Trigonal TiV2WN4 from first principles

This crystal was modelled from TiTa2WN4 (P3m1; itself made from WN by substitution) by replacing Ta by V.

How was it computed?
We optimised the atoms and lattice with plane-wave r2SCAN in our DFT code, keeping the symmetry. For comparison we relaxed it with the hybrid HSE06 (our DFT code), PBEsol (our DFT code) and the machine-learned potential PET-OMAD-S.

Computing times, on virtual CPUs of a shared AMD EPYC server
Method | k-points | One run
r2SCAN (our DFT code) | 15×15×3 | 42 s on 1 CPU
PBEsol (our DFT code) | 15×15×3 | 29 s on 1 CPU
r2SCAN+SOC (our DFT code) | 15×15×3 | 1.8 min on 1 CPU
SCAN+rVV10 (VASP) | 15×15×3 | not given
HSE06 (our DFT code) | 12×12×3 | 44 s on 4 CPUs
PET-OMAD-S | n/a | under 1 s on 1 CPU
PBEsol+DMFT (w2dynamics) | 20×20×6 | not given
One run is the wall time to compute the 8-atom cell from scratch, at fixed geometry with those k-points, plus any analysis of its bands, orbitals and charges, which differs between methods. DMFT's k-points and times are for primitive cells, which can have fewer atoms, and one run covers its bands and all the iterations of its loop.

HSE06 tends to make a metal's bands too wide and its moments too large, so a GGA is often nearer to measurement. The density of states is a broadened average over interpolated bands, and can be 20% or more from the value at the Fermi level itself.

Where are the atoms?
The crystal is trigonal (P3m1). Its primitive cell in extended XYZ format, in Å:
8
Lattice="2.8031 0 0 -1.4015 2.4275 0 0 0 10.8556" pbc="T T T"
N 1.402 0.809 0.069
N 1.402 0.809 2.705
N 1.402 0.809 5.318
N 1.402 0.809 8.185
Ti 0 0 6.702
V 0 0 1.435
V 0 0 4.044
W 0 0 9.536

What does the calculation predict?
Property | r2SCAN | HSE06 | PBEsol | PET-OMAD-S
Formation energy (eV/atom) | −1.206 | −1.134 | −1.237 | −1.273
Volume per atom (Å³) | 9.23 | 9.06 | 9.08 | 9.09
Bulk modulus (GPa) | n/a | n/a | 345 | 307
Density of states at E_F (states/eV per atom) | 0.29 | 0.18 | 0.32 | n/a
Shear modulus (GPa) | n/a | n/a | 247 | 221
Debye temperature from elasticity (K) | n/a | n/a | 831 | 786
Highest phonon at Γ (cm⁻¹) | n/a | 690 | 664 | 659

It has no band gap in r2SCAN, and the states at the Fermi level are mainly Ti d and V d. It has none in HSE06 either. Dynamical mean-field theory (PBEsol+DMFT in w2dynamics; U = 4.6 eV and J = 0.57 eV on Ti d; U = 5.8 eV and J = 0.64 eV on V d; a static U of 6 eV on N p) describes the paramagnet at 600 K. Such results depend on U and J, and some true Mott insulators stay metals. The paramagnet is a Fermi liquid. It has a mass enhancement of 1.2 and no large unscreened d moment.

What is known of its stability?
At 0 K, r2SCAN finds no imaginary vibration in a supercell of 400 atoms.